Relaxed structures: Ba2IrO4

Shear strain was applied to Ba2IrO4 between [100] and [001]. The strain is the decrease of the right angle between them, in hundredths of a radian. Only the atoms relaxed in the strained cells.

Ba2IrO4 (I4/mmm), relaxed in rMS-RPBEl (VASP):
{"group": "I4/mmm", "cell": {"a": 4.041, "c": 13.453}, "sites": [["Ba", "4e", 0, 0, 0.3558], ["Ir", "2a", 0, 0, 0], ["O", "4c", 0, 0.5, 0], ["O", "4e", 0, 0, 0.1544]]}

Ba2IrO4 (I4/mmm), +1.2% shear strain between [100] and [001], relaxed in r2SCAN (our DFT code):
{"group": "C2/m", "cell": {"a": 13.899, "b": 4.01, "c": 4.011, "beta": 106.08}, "sites": [["Ba", "4i", 0.1451, 0.5, 0.6431], ["Ir", "2a", 0, 0, 0], ["O", "2b", 0, 0.5, 0], ["O", "2c", 0, 0, 0.5], ["O", "4i", 0.1542, 0, 0.1505]]}

Ba2IrO4 (I4/mmm), +1.2% shear strain between [100] and [001], relaxed in PBEsol (our DFT code):
{"group": "C2/m", "cell": {"a": 13.737, "b": 3.982, "c": 3.982, "beta": 106.16}, "sites": [["Ba", "4i", 0.1453, 0.5, 0.6436], ["Ir", "2a", 0, 0, 0], ["O", "2b", 0, 0.5, 0], ["O", "2c", 0, 0, 0.5], ["O", "4i", 0.1553, 0, 0.1516]]}

Ba2IrO4 (I4/mmm), +1.2% shear strain between [100] and [001], relaxed in rMS-RPBEl (VASP):
{"group": "C2/m", "cell": {"a": 14.003, "b": 4.042, "c": 4.042, "beta": 106.09}, "sites": [["Ba", "4i", 0.1442, 0.5, 0.6427], ["Ir", "2a", 0, 0, 0], ["O", "2b", 0, 0.5, 0], ["O", "2c", 0, 0, 0.5], ["O", "4i", 0.1543, 0, 0.1507]]}

Ba2IrO4 (I4/mmm), +1.2% shear strain between [100] and [001], relaxed in HSE06 (our DFT code):
{"group": "C2/m", "cell": {"a": 13.884, "b": 3.984, "c": 3.984, "beta": 105.99}, "sites": [["Ba", "4i", 0.1451, 0.5, 0.6434], ["Ir", "2a", 0, 0, 0], ["O", "2b", 0, 0.5, 0], ["O", "2c", 0, 0, 0.5], ["O", "4i", 0.1536, 0, 0.15]]}

Ba2IrO4 (I4/mmm), +1.2% shear strain between [100] and [001], relaxed in optB88-vdW (CP2K):
{"group": "C2/m", "cell": {"a": 14.088, "b": 4.051, "c": 4.051, "beta": 106.02}, "sites": [["Ba", "4i", 0.1453, 0.5, 0.6431], ["Ir", "2a", 0, 0, 0], ["O", "2b", 0, 0.5, 0], ["O", "2c", 0, 0, 0.5], ["O", "4i", 0.1539, 0, 0.1495]]}

Ba2IrO4 (I4/mmm), +2.4% shear strain between [100] and [001], relaxed in r2SCAN (our DFT code):
{"group": "C2/m", "cell": {"a": 13.853, "b": 4.01, "c": 4.011, "beta": 105.45}, "sites": [["Ba", "4i", 0.1451, 0.5, 0.6412], ["Ir", "2a", 0, 0, 0], ["O", "2b", 0, 0.5, 0], ["O", "2c", 0, 0, 0.5], ["O", "4i", 0.1542, 0, 0.1467]]}

Ba2IrO4 (I4/mmm), +2.4% shear strain between [100] and [001], relaxed in PBEsol (our DFT code):
{"group": "C2/m", "cell": {"a": 13.692, "b": 3.982, "c": 3.982, "beta": 105.53}, "sites": [["Ba", "4i", 0.1454, 0.5, 0.6418], ["Ir", "2a", 0, 0, 0], ["O", "2b", 0, 0.5, 0], ["O", "2c", 0, 0, 0.5], ["O", "4i", 0.1553, 0, 0.148]]}

Ba2IrO4 (I4/mmm), +2.4% shear strain between [100] and [001], relaxed in rMS-RPBEl (VASP):
{"group": "C2/m", "cell": {"a": 13.957, "b": 4.042, "c": 4.042, "beta": 105.45}, "sites": [["Ba", "4i", 0.1443, 0.5, 0.6411], ["Ir", "2a", 0, 0, 0], ["O", "2b", 0, 0.5, 0], ["O", "2c", 0, 0, 0.5], ["O", "4i", 0.1543, 0, 0.1471]]}

Ba2IrO4 (I4/mmm), +2.4% shear strain between [100] and [001], relaxed in HSE06 (our DFT code):
{"group": "C2/m", "cell": {"a": 13.839, "b": 3.984, "c": 3.985, "beta": 105.35}, "sites": [["Ba", "4i", 0.1451, 0.5, 0.6416], ["Ir", "2a", 0, 0, 0], ["O", "2b", 0, 0.5, 0], ["O", "2c", 0, 0, 0.5], ["O", "4i", 0.1536, 0, 0.1464]]}

Ba2IrO4 (I4/mmm), +2.4% shear strain between [100] and [001], relaxed in optB88-vdW (CP2K):
{"group": "C2/m", "cell": {"a": 14.042, "b": 4.051, "c": 4.051, "beta": 105.39}, "sites": [["Ba", "4i", 0.1453, 0.5, 0.6412], ["Ir", "2a", 0, 0, 0], ["O", "2b", 0, 0.5, 0], ["O", "2c", 0, 0, 0.5], ["O", "4i", 0.1539, 0, 0.1461]]}

Ba2IrO4 (I4/mmm), +3.6% shear strain between [100] and [001], relaxed in r2SCAN (our DFT code):
{"group": "C2/m", "cell": {"a": 13.808, "b": 4.01, "c": 4.011, "beta": 104.81}, "sites": [["Ba", "4i", 0.1452, 0.5, 0.6392], ["Ir", "2a", 0, 0, 0], ["O", "2b", 0, 0.5, 0], ["O", "2c", 0, 0, 0.5], ["O", "4i", 0.1542, 0, 0.1429]]}

Ba2IrO4 (I4/mmm), +3.6% shear strain between [100] and [001], relaxed in PBEsol (our DFT code):
{"group": "C2/m", "cell": {"a": 13.647, "b": 3.982, "c": 3.983, "beta": 104.89}, "sites": [["Ba", "4i", 0.1454, 0.5, 0.64], ["Ir", "2a", 0, 0, 0], ["O", "2b", 0, 0.5, 0], ["O", "2c", 0, 0, 0.5], ["O", "4i", 0.1553, 0, 0.1444]]}

Ba2IrO4 (I4/mmm), +3.6% shear strain between [100] and [001], relaxed in rMS-RPBEl (VASP):
{"group": "C2/m", "cell": {"a": 13.912, "b": 4.042, "c": 4.042, "beta": 104.82}, "sites": [["Ba", "4i", 0.1443, 0.5, 0.6396], ["Ir", "2a", 0, 0, 0], ["O", "2b", 0, 0.5, 0], ["O", "2c", 0, 0, 0.5], ["O", "4i", 0.1543, 0, 0.1434]]}

Ba2IrO4 (I4/mmm), +3.6% shear strain between [100] and [001], relaxed in HSE06 (our DFT code):
{"group": "C2/m", "cell": {"a": 13.794, "b": 3.984, "c": 3.985, "beta": 104.72}, "sites": [["Ba", "4i", 0.1452, 0.5, 0.6399], ["Ir", "2a", 0, 0, 0], ["O", "2b", 0, 0.5, 0], ["O", "2c", 0, 0, 0.5], ["O", "4i", 0.1536, 0, 0.1428]]}

Ba2IrO4 (I4/mmm), +3.6% shear strain between [100] and [001], relaxed in optB88-vdW (CP2K):
{"group": "C2/m", "cell": {"a": 13.996, "b": 4.051, "c": 4.052, "beta": 104.75}, "sites": [["Ba", "4i", 0.1453, 0.5, 0.6393], ["Ir", "2a", 0, 0, 0], ["O", "2b", 0, 0.5, 0], ["O", "2c", 0, 0, 0.5], ["O", "4i", 0.1541, 0, 0.1431]]}
